Relaxed structures: MgRhPdZn

In MgRhPdZn, every Mg atom was replaced by Ag or Cd. Each began in the structure of MgRhPdZn, and the atoms and the lattice relaxed within its symmetry.

MgRhPdZn (F-43m), relaxed in OFR2 (VASP):
{"group": "F-43m", "cell": {"a": 6.074}, "sites": [["Mg", "4a", 0, 0, 0], ["Pd", "4d", 0.25, 0.25, 0.75], ["Rh", "4c", 0.25, 0.25, 0.25], ["Zn", "4b", 0, 0, 0.5]]}

AgRhPdZn (F-43m), relaxed in PBEsol (VASP):
{"group": "F-43m", "cell": {"a": 6.145}, "sites": [["Ag", "4a", 0, 0, 0], ["Pd", "4d", 0.25, 0.25, 0.75], ["Rh", "4c", 0.25, 0.25, 0.25], ["Zn", "4b", 0, 0, 0.5]]}

AgRhPdZn (F-43m), relaxed in LDA (our DFT code):
{"group": "F-43m", "cell": {"a": 6.082}, "sites": [["Ag", "4a", 0, 0, 0], ["Pd", "4d", 0.25, 0.25, 0.75], ["Rh", "4c", 0.25, 0.25, 0.25], ["Zn", "4b", 0, 0, 0.5]]}

AgRhPdZn (F-43m), relaxed in OFR2 (VASP):
{"group": "F-43m", "cell": {"a": 6.151}, "sites": [["Ag", "4a", 0, 0, 0], ["Pd", "4d", 0.25, 0.25, 0.75], ["Rh", "4c", 0.25, 0.25, 0.25], ["Zn", "4b", 0, 0, 0.5]]}

AgRhPdZn (F-43m), relaxed in rSCAN (VASP):
{"group": "F-43m", "cell": {"a": 6.191}, "sites": [["Ag", "4a", 0, 0, 0], ["Pd", "4d", 0.25, 0.25, 0.75], ["Rh", "4c", 0.25, 0.25, 0.25], ["Zn", "4b", 0, 0, 0.5]]}

AgRhPdZn (F-43m), relaxed in HSE06 (our DFT code):
{"group": "F-43m", "cell": {"a": 6.207}, "sites": [["Ag", "4a", 0, 0, 0], ["Pd", "4d", 0.25, 0.25, 0.75], ["Rh", "4c", 0.25, 0.25, 0.25], ["Zn", "4b", 0, 0, 0.5]]}

CdRhPdZn (F-43m), relaxed in PBEsol (VASP):
{"group": "F-43m", "cell": {"a": 6.202}, "sites": [["Cd", "4a", 0, 0, 0], ["Pd", "4d", 0.25, 0.25, 0.75], ["Rh", "4c", 0.25, 0.25, 0.25], ["Zn", "4b", 0, 0, 0.5]]}

CdRhPdZn (F-43m), relaxed in LDA (our DFT code):
{"group": "F-43m", "cell": {"a": 6.127}, "sites": [["Cd", "4a", 0, 0, 0], ["Pd", "4d", 0.25, 0.25, 0.75], ["Rh", "4c", 0.25, 0.25, 0.25], ["Zn", "4b", 0, 0, 0.5]]}

CdRhPdZn (F-43m), relaxed in OFR2 (VASP):
{"group": "F-43m", "cell": {"a": 6.205}, "sites": [["Cd", "4a", 0, 0, 0], ["Pd", "4d", 0.25, 0.25, 0.75], ["Rh", "4c", 0.25, 0.25, 0.25], ["Zn", "4b", 0, 0, 0.5]]}

CdRhPdZn (F-43m), relaxed in rSCAN (VASP):
{"group": "F-43m", "cell": {"a": 6.242}, "sites": [["Cd", "4a", 0, 0, 0], ["Pd", "4d", 0.25, 0.25, 0.75], ["Rh", "4c", 0.25, 0.25, 0.25], ["Zn", "4b", 0, 0, 0.5]]}

CdRhPdZn (F-43m), relaxed in HSE06 (our DFT code):
{"group": "F-43m", "cell": {"a": 6.245}, "sites": [["Cd", "4a", 0, 0, 0], ["Pd", "4d", 0.25, 0.25, 0.75], ["Rh", "4c", 0.25, 0.25, 0.25], ["Zn", "4b", 0, 0, 0.5]]}

CdRhPdZn (F-43m), held on the lattice of MgRhPdZn, relaxed in r2SCAN (our DFT code):
{"group": "F-43m", "cell": {"a": 6.101}, "sites": [["Cd", "4a", 0, 0, 0], ["Pd", "4d", 0.25, 0.25, 0.75], ["Rh", "4c", 0.25, 0.25, 0.25], ["Zn", "4b", 0, 0, 0.5]]}

CdRhPdZn (F-43m), held on the lattice of MgRhPdZn, relaxed in PBEsol (VASP):
{"group": "F-43m", "cell": {"a": 6.08}, "sites": [["Cd", "4a", 0, 0, 0], ["Pd", "4d", 0.25, 0.25, 0.75], ["Rh", "4c", 0.25, 0.25, 0.25], ["Zn", "4b", 0, 0, 0.5]]}

CdRhPdZn (F-43m), held on the lattice of MgRhPdZn, relaxed in LDA (our DFT code):
{"group": "F-43m", "cell": {"a": 6.01}, "sites": [["Cd", "4a", 0, 0, 0], ["Pd", "4d", 0.25, 0.25, 0.75], ["Rh", "4c", 0.25, 0.25, 0.25], ["Zn", "4b", 0, 0, 0.5]]}

CdRhPdZn (F-43m), held on the lattice of MgRhPdZn, relaxed in OFR2 (VASP):
{"group": "F-43m", "cell": {"a": 6.074}, "sites": [["Cd", "4a", 0, 0, 0], ["Pd", "4d", 0.25, 0.25, 0.75], ["Rh", "4c", 0.25, 0.25, 0.25], ["Zn", "4b", 0, 0, 0.5]]}

CdRhPdZn (F-43m), held on the lattice of MgRhPdZn, relaxed in rSCAN (VASP):
{"group": "F-43m", "cell": {"a": 6.101}, "sites": [["Cd", "4a", 0, 0, 0], ["Pd", "4d", 0.25, 0.25, 0.75], ["Rh", "4c", 0.25, 0.25, 0.25], ["Zn", "4b", 0, 0, 0.5]]}

CdRhPdZn (F-43m), held on the lattice of MgRhPdZn, relaxed in HSE06 (our DFT code):
{"group": "F-43m", "cell": {"a": 6.116}, "sites": [["Cd", "4a", 0, 0, 0], ["Pd", "4d", 0.25, 0.25, 0.75], ["Rh", "4c", 0.25, 0.25, 0.25], ["Zn", "4b", 0, 0, 0.5]]}
